Cs2BaCd2Se4 (C2/m)

The starting structure is a calculated one from the Alexandria database (agm004563073).

Method
Structure relaxed by HSE06 in a DFT program. Also run on that structure: the hybrid HISS+SOC. Relaxed separately: r2SCAN and the machine-learned potential SevenNet-0+D3(BJ).

Computing times, on virtual CPUs of a shared AMD EPYC server
Method | k-points | One run
HSE06 | 6×3×6 | 86 s on 6 CPUs
r2SCAN | 6×3×6 | 2.1 min on 1 CPU
r2SCAN+SOC | 6×3×6 | 1.8 min on 2 CPUs
HISS+SOC | 4×2×4 | 4.1 min on 8 CPUs
SevenNet-0+D3(BJ) | n/a | under 1 s on 1 CPU
One run is the wall time to compute the 9-atom cell from scratch, at fixed geometry with those k-points, plus any analysis of its bands, orbitals and charges, which differs between methods. Semilocal runs correct the energies, forces and stresses of HISS+SOC for a coarse k-mesh, and a single run's time leaves them out.

HISS is a doubly range-separated hybrid on PBE, with exact exchange only at middle range.

Structure
The crystal is monoclinic (C2/m). Its primitive cell in extended XYZ format, in Å:
9
Lattice="0 4.5425 0 -3.0443 0 8.1883 8.7516 -2.2713 -0.0239" pbc="T T T"
Se 3.142 0 1.323
Se 2.565 2.271 6.841
Se 7.568 0 1.961
Se -1.861 2.271 6.203
Cd 5.658 0 0.21
Cd 0.049 2.271 7.955
Cs 0.514 0 4.488
Cs 5.193 2.271 3.676
Ba 0 0 0

Properties
Property | Method and value
Band gap (eV) | HSE06 gives 2.38, r2SCAN gives 1.92, HISS+SOC gives 2.59
Formation energy (eV/atom) | HSE06 gives −1.326, r2SCAN gives −1.396, SevenNet-0+D3(BJ) gives −1.193
Volume per atom (Å³) | HSE06 gives 36.13, r2SCAN gives 35.82, SevenNet-0+D3(BJ) gives 34.55
Bulk modulus (GPa) | SevenNet-0+D3(BJ) gives 22
Harmonic-mean electron mass (m_e) | r2SCAN gives 0.266, HISS+SOC gives 0.263
Harmonic-mean hole mass (m_e) | HISS+SOC gives 0.86
Shear modulus (GPa) | SevenNet-0+D3(BJ) gives 11
Debye temperature from elasticity (K) | SevenNet-0+D3(BJ) gives 149

Stability
At 0 K, PBEsol in a DFT program finds no imaginary vibration at the zone centre.